Relaxed structures: Y2Sc3InN6

In Y2Sc3InN6, one In atom in 4 was replaced by Mg, Al or Ge. All runs used one cell of 48 atoms, in which the atoms and the lattice relaxed.

Y2Sc3InN6 (Pmmm), relaxed in HSE06:
{"group": "Pmmm", "cell": {"a": 3.29, "b": 4.654, "c": 9.891}, "sites": [["In", "1f", 0.5, 0.5, 0], ["N", "1b", 0.5, 0, 0], ["N", "1g", 0, 0.5, 0.5], ["N", "2r", 0, 0.5, 0.1791], ["N", "2s", 0.5, 0, 0.3443], ["Sc", "1c", 0, 0, 0.5], ["Sc", "2t", 0.5, 0.5, 0.341], ["Y", "2q", 0, 0, 0.1717]]}

Mg substituting for In in Y2Sc3InN6 (Pmmm), 1 in 4, relaxed in r2SCAN:
{"group": "Fmmm", "cell": {"a": 9.297, "b": 13.182, "c": 19.857}, "sites": [["In", "4b", 0, 0, 0.5], ["In", "8h", 0, 0.2462, 0], ["Mg", "4a", 0, 0, 0], ["N", "8e", 0.25, 0.25, 0], ["N", "8g", 0.2481, 0, 0], ["N", "16j", 0.25, 0.25, 0.1724], ["N", "16m", 0, 0.1248, 0.2499], ["N", "16m", 0, 0.125, 0.0907], ["N", "16m", 0, 0.1253, 0.4093], ["N", "16n", 0.2496, 0, 0.3276], ["Sc", "8i", 0, 0, 0.1692], ["Sc", "8i", 0, 0, 0.329], ["Sc", "16k", 0.25, 0.1251, 0.25], ["Sc", "16m", 0, 0.2496, 0.1701], ["Y", "32p", 0.2494, 0.1244, 0.0853]]}

Mg substituting for In in Y2Sc3InN6 (Pmmm), 1 in 4, relaxed in PBEsol:
{"group": "Fmmm", "cell": {"a": 9.231, "b": 13.101, "c": 19.731}, "sites": [["In", "4b", 0, 0, 0.5], ["In", "8h", 0, 0.246, 0], ["Mg", "4a", 0, 0, 0], ["N", "8e", 0.25, 0.25, 0], ["N", "8g", 0.2475, 0, 0], ["N", "16j", 0.25, 0.25, 0.1724], ["N", "16m", 0, 0.1248, 0.0913], ["N", "16m", 0, 0.1249, 0.2499], ["N", "16m", 0, 0.1253, 0.4085], ["N", "16n", 0.2496, 0, 0.3276], ["Sc", "8i", 0, 0, 0.1693], ["Sc", "8i", 0, 0, 0.3289], ["Sc", "16k", 0.25, 0.1251, 0.25], ["Sc", "16m", 0, 0.2496, 0.1703], ["Y", "32p", 0.2495, 0.1244, 0.0854]]}

Mg substituting for In in Y2Sc3InN6 (Pmmm), 1 in 4, relaxed in HSE06:
{"group": "Fmmm", "cell": {"a": 9.276, "b": 13.149, "c": 19.789}, "sites": [["In", "4b", 0, 0, 0.5], ["In", "8h", 0, 0.2461, 0], ["Mg", "4a", 0, 0, 0], ["N", "8e", 0.25, 0.25, 0], ["N", "8g", 0.2492, 0, 0], ["N", "16j", 0.25, 0.25, 0.1724], ["N", "16m", 0, 0.1248, 0.2499], ["N", "16m", 0, 0.1253, 0.0906], ["N", "16m", 0, 0.1254, 0.4094], ["N", "16n", 0.2497, 0, 0.3277], ["Sc", "8i", 0, 0, 0.1691], ["Sc", "8i", 0, 0, 0.3292], ["Sc", "16k", 0.25, 0.1251, 0.25], ["Sc", "16m", 0, 0.2496, 0.17], ["Y", "32p", 0.2494, 0.1244, 0.0852]]}

Al substituting for In in Y2Sc3InN6 (Pmmm), 1 in 4, relaxed in r2SCAN:
{"group": "Fmm2", "cell": {"a": 9.284, "b": 19.814, "c": 13.201}, "sites": [["Al", "4a", 0, 0, 0.5949], ["In", "4a", 0, 0, 0.1244], ["In", "4a", 0, 0, 0.37], ["In", "4a", 0, 0, 0.8701], ["N", "8c", 0, 0.0832, 0.5043], ["N", "8c", 0, 0.0859, 0.2488], ["N", "8c", 0, 0.0873, 0.0072], ["N", "8c", 0, 0.0975, 0.7568], ["N", "8c", 0, 0.2482, 0.2526], ["N", "8c", 0, 0.249, 0.5022], ["N", "8d", 0.2131, 0, 0.6239], ["N", "8d", 0.245, 0, 0.8741], ["N", "16e", 0.2476, 0.1719, 0.3765], ["N", "16e", 0.2499, 0.1722, 0.6258], ["Sc", "8b", 0.25, 0.25, 0.0013], ["Sc", "8b", 0.25, 0.25, 0.251], ["Sc", "8c", 0, 0.1702, 0.1256], ["Sc", "8c", 0, 0.1702, 0.3754], ["Sc", "8c", 0, 0.1702, 0.6277], ["Sc", "8c", 0, 0.1716, 0.8747], ["Y", "16e", 0.2435, 0.0851, 0.7485], ["Y", "16e", 0.2496, 0.0856, 0.4998]]}

Al substituting for In in Y2Sc3InN6 (Pmmm), 1 in 4, relaxed in PBEsol:
{"group": "Fmm2", "cell": {"a": 9.226, "b": 19.67, "c": 13.104}, "sites": [["Al", "4a", 0, 0, 0.6011], ["In", "4a", 0, 0, 0.1246], ["In", "4a", 0, 0, 0.3723], ["In", "4a", 0, 0, 0.8693], ["N", "8c", 0, 0.0842, 0.5067], ["N", "8c", 0, 0.0873, 0.2496], ["N", "8c", 0, 0.0884, 0.0065], ["N", "8c", 0, 0.0959, 0.7546], ["N", "8c", 0, 0.2487, 0.2527], ["N", "8c", 0, 0.249, 0.5015], ["N", "8d", 0.2173, 0, 0.6243], ["N", "8d", 0.2464, 0, 0.8744], ["N", "16e", 0.2481, 0.1717, 0.3762], ["N", "16e", 0.2498, 0.1724, 0.1256], ["Sc", "8b", 0.25, 0.25, 0.0008], ["Sc", "8b", 0.25, 0.25, 0.2504], ["Sc", "8c", 0, 0.1696, 0.6266], ["Sc", "8c", 0, 0.1705, 0.3749], ["Sc", "8c", 0, 0.1707, 0.1251], ["Sc", "8c", 0, 0.1714, 0.8744], ["Y", "16e", 0.2451, 0.0853, 0.7486], ["Y", "16e", 0.2497, 0.0856, 0.4998]]}

Al substituting for In in Y2Sc3InN6 (Pmmm), 1 in 4, relaxed in HSE06:
{"group": "Fmm2", "cell": {"a": 9.259, "b": 19.753, "c": 13.161}, "sites": [["Al", "4a", 0, 0, 0.5957], ["In", "4a", 0, 0, 0.1241], ["In", "4a", 0, 0, 0.3701], ["In", "4a", 0, 0, 0.8697], ["N", "8c", 0, 0.0831, 0.5039], ["N", "8c", 0, 0.0857, 0.2486], ["N", "8c", 0, 0.0871, 0.0068], ["N", "8c", 0, 0.097, 0.7564], ["N", "8c", 0, 0.2483, 0.2525], ["N", "8c", 0, 0.249, 0.502], ["N", "8d", 0.2145, 0, 0.6239], ["N", "8d", 0.245, 0, 0.8742], ["N", "16e", 0.2476, 0.1718, 0.3765], ["N", "16e", 0.2499, 0.1722, 0.6259], ["Sc", "8b", 0.25, 0.25, 0.0013], ["Sc", "8b", 0.25, 0.25, 0.2511], ["Sc", "8c", 0, 0.17, 0.1258], ["Sc", "8c", 0, 0.1702, 0.628], ["Sc", "8c", 0, 0.1702, 0.3756], ["Sc", "8c", 0, 0.1713, 0.8748], ["Y", "16e", 0.2437, 0.0851, 0.7487], ["Y", "16e", 0.2495, 0.0855, 0.4999]]}

Ge substituting for In in Y2Sc3InN6 (Pmmm), 1 in 4, relaxed in r2SCAN:
{"group": "Fmm2", "cell": {"a": 9.278, "b": 13.196, "c": 19.959}, "sites": [["Ge", "4a", 0, 0, 0.9034], ["In", "4a", 0, 0, 0.3734], ["In", "8c", 0, 0.2483, 0.3692], ["N", "8b", 0.25, 0.25, 0.045], ["N", "8b", 0.25, 0.25, 0.2015], ["N", "8b", 0.25, 0.25, 0.3742], ["N", "8c", 0, 0.1169, 0.9642], ["N", "8c", 0, 0.118, 0.2892], ["N", "8c", 0, 0.1211, 0.4579], ["N", "8c", 0, 0.1246, 0.1237], ["N", "8c", 0, 0.1265, 0.6214], ["N", "8c", 0, 0.1353, 0.7759], ["N", "8d", 0.199, 0, 0.8756], ["N", "8d", 0.2476, 0, 0.5467], ["N", "8d", 0.2487, 0, 0.7024], ["Sc", "4a", 0, 0, 0.0502], ["Sc", "4a", 0, 0, 0.2063], ["Sc", "4a", 0, 0, 0.5458], ["Sc", "4a", 0, 0, 0.7039], ["Sc", "8c", 0, 0.2482, 0.0469], ["Sc", "8c", 0, 0.2497, 0.702], ["Sc", "16e", 0.2489, 0.1247, 0.6247], ["Y", "16e", 0.2411, 0.1247, 0.7882], ["Y", "16e", 0.2492, 0.1258, 0.461]]}

Ge substituting for In in Y2Sc3InN6 (Pmmm), 1 in 4, relaxed in PBEsol:
{"group": "Fmm2", "cell": {"a": 9.225, "b": 13.102, "c": 19.801}, "sites": [["Ge", "4a", 0, 0, 0.9006], ["In", "4a", 0, 0, 0.3737], ["In", "8c", 0, 0.2498, 0.3698], ["N", "8b", 0.25, 0.25, 0.0452], ["N", "8b", 0.25, 0.25, 0.2016], ["N", "8b", 0.25, 0.25, 0.3742], ["N", "8c", 0, 0.1172, 0.9641], ["N", "8c", 0, 0.1193, 0.2875], ["N", "8c", 0, 0.1225, 0.4606], ["N", "8c", 0, 0.1247, 0.1236], ["N", "8c", 0, 0.1264, 0.6217], ["N", "8c", 0, 0.1328, 0.776], ["N", "8d", 0.2051, 0, 0.8754], ["N", "8d", 0.2482, 0, 0.5466], ["N", "8d", 0.2493, 0, 0.7024], ["Sc", "4a", 0, 0, 0.0493], ["Sc", "4a", 0, 0, 0.2054], ["Sc", "4a", 0, 0, 0.5462], ["Sc", "4a", 0, 0, 0.7042], ["Sc", "8c", 0, 0.2491, 0.0463], ["Sc", "8c", 0, 0.2499, 0.7023], ["Sc", "16e", 0.2493, 0.1249, 0.6248], ["Y", "16e", 0.2426, 0.1246, 0.7883], ["Y", "16e", 0.2488, 0.1255, 0.461]]}

Ge substituting for In in Y2Sc3InN6 (Pmmm), 1 in 4, relaxed in HSE06:
{"group": "Fmm2", "cell": {"a": 9.251, "b": 13.16, "c": 19.895}, "sites": [["Ge", "4a", 0, 0, 0.9032], ["In", "4a", 0, 0, 0.3734], ["In", "8c", 0, 0.2482, 0.3691], ["N", "8b", 0.25, 0.25, 0.045], ["N", "8b", 0.25, 0.25, 0.2018], ["N", "8b", 0.25, 0.25, 0.3743], ["N", "8c", 0, 0.1171, 0.9639], ["N", "8c", 0, 0.1178, 0.2894], ["N", "8c", 0, 0.121, 0.4571], ["N", "8c", 0, 0.1247, 0.1236], ["N", "8c", 0, 0.1264, 0.6213], ["N", "8c", 0, 0.1353, 0.7762], ["N", "8d", 0.1987, 0, 0.8757], ["N", "8d", 0.2478, 0, 0.5466], ["N", "8d", 0.2486, 0, 0.7027], ["Sc", "4a", 0, 0, 0.0502], ["Sc", "4a", 0, 0, 0.2066], ["Sc", "4a", 0, 0, 0.5458], ["Sc", "4a", 0, 0, 0.7042], ["Sc", "8c", 0, 0.2481, 0.0469], ["Sc", "8c", 0, 0.2497, 0.7022], ["Sc", "16e", 0.2487, 0.1247, 0.6247], ["Y", "16e", 0.241, 0.1247, 0.7882], ["Y", "16e", 0.2493, 0.1258, 0.461]]}
